Relaxed structures: Ga3Al3As5Sb

One point defect at a time was put into Ga3Al3As5Sb: Al vacancy (site 2 of 3); As vacancy (site 2 of 5); As vacancy (site 5 of 5). The perfect cell has 24 atoms. Its lattice was held, and the atoms relaxed.

Ga3Al3As5Sb (Pm), relaxed in r2SCAN:
{"group": "Pm", "cell": {"a": 7.047, "b": 4.072, "c": 9.961, "beta": 90.02}, "sites": [["Al", "1a", 0.3483, 0, 0.6778], ["Al", "1a", 0.9971, 0, 0.9954], ["Al", "1b", 0.5025, 0.5, 0.0037], ["As", "1a", 0.3358, 0, 0.9248], ["As", "1a", 0.6668, 0, 0.5837], ["As", "1a", 0.9959, 0, 0.2428], ["As", "1b", 0.5031, 0.5, 0.2502], ["As", "1b", 0.8304, 0.5, 0.9165], ["Ga", "1a", 0.6662, 0, 0.3345], ["Ga", "1b", 0.166, 0.5, 0.3195], ["Ga", "1b", 0.8212, 0.5, 0.6693], ["Sb", "1b", 0.1668, 0.5, 0.5817]]}

Ga3Al3As5Sb (Pm), relaxed in PBEsol:
{"group": "Pm", "cell": {"a": 7.036, "b": 4.067, "c": 9.945, "beta": 90.05}, "sites": [["Al", "1a", 0.3484, 0, 0.6781], ["Al", "1a", 0.9968, 0, 0.9953], ["Al", "1b", 0.5027, 0.5, 0.0039], ["As", "1a", 0.3357, 0, 0.9254], ["As", "1a", 0.6672, 0, 0.5835], ["As", "1a", 0.9956, 0, 0.243], ["As", "1b", 0.5033, 0.5, 0.2507], ["As", "1b", 0.8303, 0.5, 0.916], ["Ga", "1a", 0.6662, 0, 0.3346], ["Ga", "1b", 0.166, 0.5, 0.3192], ["Ga", "1b", 0.8212, 0.5, 0.669], ["Sb", "1b", 0.1668, 0.5, 0.5814]]}

Ga3Al3As5Sb (Pm), relaxed in r2SCAN+rVV10:
{"group": "Pm", "cell": {"a": 7.025, "b": 4.059, "c": 9.931, "beta": 90.03}, "sites": [["Al", "1a", 0.3483, 0, 0.678], ["Al", "1a", 0.9969, 0, 0.9953], ["Al", "1b", 0.5027, 0.5, 0.0039], ["As", "1a", 0.3358, 0, 0.9251], ["As", "1a", 0.6669, 0, 0.5836], ["As", "1a", 0.9957, 0, 0.2428], ["As", "1b", 0.5033, 0.5, 0.2505], ["As", "1b", 0.8303, 0.5, 0.9162], ["Ga", "1a", 0.6663, 0, 0.3347], ["Ga", "1b", 0.166, 0.5, 0.3193], ["Ga", "1b", 0.8212, 0.5, 0.6692], ["Sb", "1b", 0.1666, 0.5, 0.5814]]}

A neutral Al vacancy (site 2 of 3) in Ga3Al3As5Sb (Pm), 24-atom cell, relaxed in r2SCAN:
23
Lattice="-7.0474 -4.0718 -0.0014 7.0474 -4.0718 0.0014 0.0019 4.0718 9.9615" pbc="T T T"
As 0.043 -4.072 2.406
As -3.538 -2.052 2.473
As 3.509 -2.02 2.475
As -0.028 0 2.479
Ga -1.18 -6.067 3.242
Ga -1.18 -2.077 3.242
Ga 2.374 -4.072 3.303
Ga 2.315 0 3.338
As 2.373 -4.072 5.797
As 2.364 0 5.812
Sb -1.288 -2.358 5.886
Sb 5.759 -1.713 5.888
Ga -5.8 -2.024 6.654
Ga 1.248 -2.048 6.656
Al -2.417 0 6.728
As 1.224 -2.051 9.136
As 4.732 0 9.117
As 1.224 2.051 9.136
As -2.335 0 9.19
Al -0.003 -4.072 9.924
Al 3.566 -1.997 9.947
Al 0.051 0 9.892
Al 3.566 1.997 9.947

A neutral Al vacancy (site 2 of 3) in Ga3Al3As5Sb (Pm), 24-atom cell, relaxed in PBEsol:
23
Lattice="-7.0357 -4.0665 -0.0029 7.0357 -4.0665 0.0029 0.0041 4.0665 9.9447" pbc="T T T"
As 0.039 -4.067 2.419
As -3.527 -2.043 2.461
As 3.509 -2.023 2.464
As -0.03 0 2.506
Ga -1.183 -6.056 3.264
Ga 2.371 -4.067 3.305
Ga -1.183 -2.077 3.264
Ga 2.326 0 3.336
As 2.346 -4.067 5.792
As 2.469 0 5.819
Sb -1.346 -2.407 5.917
Sb 5.69 -1.66 5.92
Ga -5.809 -2.049 6.617
Ga 1.227 -2.018 6.62
Al -2.41 0 6.702
As 4.751 0 9.013
As 1.228 -2.047 9.111
As 1.228 2.047 9.111
As -2.327 0 9.17
Al 0.006 -4.067 9.918
Al 3.574 -1.982 9.912
Al 0.057 0 9.879
Al 3.574 1.982 9.912

A neutral Al vacancy (site 2 of 3) in Ga3Al3As5Sb (Pm), 24-atom cell, relaxed in r2SCAN+rVV10:
23
Lattice="-7.0251 -4.0588 -0.0016 7.0251 -4.0588 0.0016 0.0023 4.0588 9.9307" pbc="T T T"
As 0.044 -4.059 2.402
As -3.526 -2.045 2.465
As 3.499 -2.014 2.466
As -0.029 0 2.481
Ga -1.178 -6.046 3.238
Ga -1.178 -2.072 3.238
Ga 2.367 -4.059 3.295
Ga 2.311 0 3.331
As 2.361 -4.059 5.779
As 2.386 0 5.801
Sb -1.297 -2.37 5.878
Sb 5.728 -1.689 5.879
Ga -5.785 -2.023 6.627
Ga 1.241 -2.036 6.629
Al -2.409 0 6.706
As 1.221 -2.045 9.105
As 4.72 0 9.061
As 1.221 2.045 9.105
As -2.327 0 9.162
Al -0.005 -4.059 9.896
Al 3.557 -1.987 9.912
Al 0.053 0 9.861
Al 3.557 1.987 9.912

A neutral As vacancy (site 2 of 5) in Ga3Al3As5Sb (Pm), 24-atom cell, relaxed in r2SCAN:
23
Lattice="-7.0474 -4.0718 -0.0014 7.0474 -4.0718 0.0014 0.0019 4.0718 9.9615" pbc="T T T"
Al -3.564 -2.043 0.05
Al 3.484 -2.029 0.051
As 0.035 -4.072 2.435
As -0.1 0 2.38
As 3.528 -2.064 2.536
As -3.519 -2.008 2.534
Ga -4.757 -4.072 2.847
Ga -1.145 -6.06 3.316
Ga -1.145 -2.083 3.316
Ga 2.32 -4.072 3.418
As 2.425 -4.072 5.872
Sb -1.076 -2.165 5.922
Sb 5.971 -1.906 5.924
Ga -5.457 -2.211 6.647
Ga 1.59 -1.861 6.648
Al -2.349 0 6.721
Al 3.921 0 6.697
As 1.185 -2.037 9.138
As 4.583 0 9.142
As 1.185 2.037 9.138
As -2.365 0 9.213
Al -0.05 -4.072 9.812
Al 0.023 0 9.93

A neutral As vacancy (site 2 of 5) in Ga3Al3As5Sb (Pm), 24-atom cell, relaxed in PBEsol:
23
Lattice="-7.0357 -4.0665 -0.0029 7.0357 -4.0665 0.0029 0.0041 4.0665 9.9447" pbc="T T T"
Al -3.56 -2.043 0.055
Al 3.475 -2.024 0.058
As 0.039 -4.067 2.431
As -0.112 0 2.373
As 3.527 -2.064 2.543
As -3.509 -2.003 2.54
Ga -4.754 -4.067 2.852
Ga -1.139 -6.05 3.32
Ga -1.139 -2.083 3.32
Ga 2.318 -4.067 3.416
As 2.424 -4.067 5.868
Sb -1.062 -2.195 5.928
Sb 5.974 -1.872 5.931
Ga -5.433 -2.222 6.626
Ga 1.602 -1.845 6.629
Al -2.325 0 6.699
Al 3.867 0 6.672
As 1.185 -2.033 9.111
As 4.569 0 9.11
As 1.185 2.033 9.111
As -2.359 0 9.193
Al -0.053 -4.067 9.785
Al 0.023 0 9.91

A neutral As vacancy (site 2 of 5) in Ga3Al3As5Sb (Pm), 24-atom cell, relaxed in r2SCAN+rVV10:
23
Lattice="-7.0251 -4.0588 -0.0016 7.0251 -4.0588 0.0016 0.0023 4.0588 9.9307" pbc="T T T"
Al -3.554 -2.037 0.055
Al 3.471 -2.022 0.056
As 0.038 -4.059 2.427
As -0.104 0 2.37
As 3.516 -2.056 2.537
As -3.509 -2.002 2.536
Ga -4.747 -4.059 2.859
Ga -1.14 -6.041 3.305
Ga -1.14 -2.077 3.305
Ga 2.314 -4.059 3.412
As 2.42 -4.059 5.857
Sb -1.065 -2.168 5.906
Sb 5.96 -1.891 5.907
Ga -5.432 -2.211 6.618
Ga 1.593 -1.848 6.62
Al -2.333 0 6.701
Al 3.882 0 6.666
As 1.183 -2.03 9.102
As 4.563 0 9.107
As 1.183 2.03 9.102
As -2.356 0 9.188
Al -0.052 -4.059 9.772
Al 0.025 0 9.897

A neutral As vacancy (site 5 of 5) in Ga3Al3As5Sb (Pm), 24-atom cell, relaxed in r2SCAN:
23
Lattice="-7.0474 -4.0718 -0.0014 7.0474 -4.0718 0.0014 0.0019 4.0718 9.9615" pbc="T T T"
Al -6.656 -4.072 0.136
As 3.543 -2.072 2.334
As -3.504 -2 2.333
As 0.042 -4.072 2.406
As 0.024 0 2.565
Ga -1.205 -6.042 3.245
Ga -1.205 -2.101 3.245
Ga -4.6 -4.072 3.295
Ga 2.388 -4.072 3.279
As 2.331 -4.072 5.765
Sb -1.326 -2.202 5.907
Sb 5.721 -1.87 5.908
As 2.366 0 5.874
Ga -5.875 -2.027 6.577
Ga 1.173 -2.044 6.578
Al -2.445 0 6.674
Al 4.368 0 7.417
As 1.204 -2.014 9.074
As -2.355 0 9.129
As 1.204 2.014 9.074
Al -3.448 -2.136 9.761
Al 3.6 -1.936 9.762
Al -0.003 0 9.905

A neutral As vacancy (site 5 of 5) in Ga3Al3As5Sb (Pm), 24-atom cell, relaxed in PBEsol:
23
Lattice="-7.0357 -4.0665 -0.0029 7.0357 -4.0665 0.0029 0.0041 4.0665 9.9447" pbc="T T T"
Al -6.683 -4.067 0.132
As 3.537 -2.072 2.32
As -3.499 -1.995 2.317
As 0.051 -4.067 2.401
As 0.021 0 2.58
Ga -1.205 -6.032 3.229
Ga -1.205 -2.101 3.229
Ga -4.584 -4.067 3.275
Ga 2.393 -4.067 3.271
As 2.341 -4.067 5.752
Sb -1.33 -2.242 5.893
Sb 5.706 -1.825 5.896
As 2.385 0 5.865
Ga -5.866 -2.027 6.558
Ga 1.17 -2.04 6.561
Al -2.428 0 6.667
Al 4.324 0 7.499
As 1.21 -2.013 9.051
As -2.356 0 9.122
As 1.21 2.013 9.051
Al -3.425 -2.16 9.735
Al 3.611 -1.906 9.738
Al 0.002 0 9.878

A neutral As vacancy (site 5 of 5) in Ga3Al3As5Sb (Pm), 24-atom cell, relaxed in r2SCAN+rVV10:
23
Lattice="-7.0251 -4.0588 -0.0016 7.0251 -4.0588 0.0016 0.0023 4.0588 9.9307" pbc="T T T"
Al -6.66 -4.059 0.128
As 3.532 -2.067 2.327
As -3.493 -1.992 2.325
As 0.044 -4.059 2.398
As 0.022 0 2.561
Ga -1.201 -6.021 3.237
Ga -1.201 -2.096 3.237
Ga -4.583 -4.059 3.281
Ga 2.381 -4.059 3.271
As 2.323 -4.059 5.746
Sb -1.323 -2.2 5.891
Sb 5.702 -1.858 5.892
As 2.367 0 5.853
Ga -5.855 -2.023 6.552
Ga 1.17 -2.036 6.554
Al -2.436 0 6.652
Al 4.357 0 7.414
As 1.202 -2.008 9.042
As 1.202 2.008 9.042
As -2.348 0 9.102
Al -3.432 -2.136 9.73
Al 3.593 -1.923 9.731
Al -0.001 0 9.87
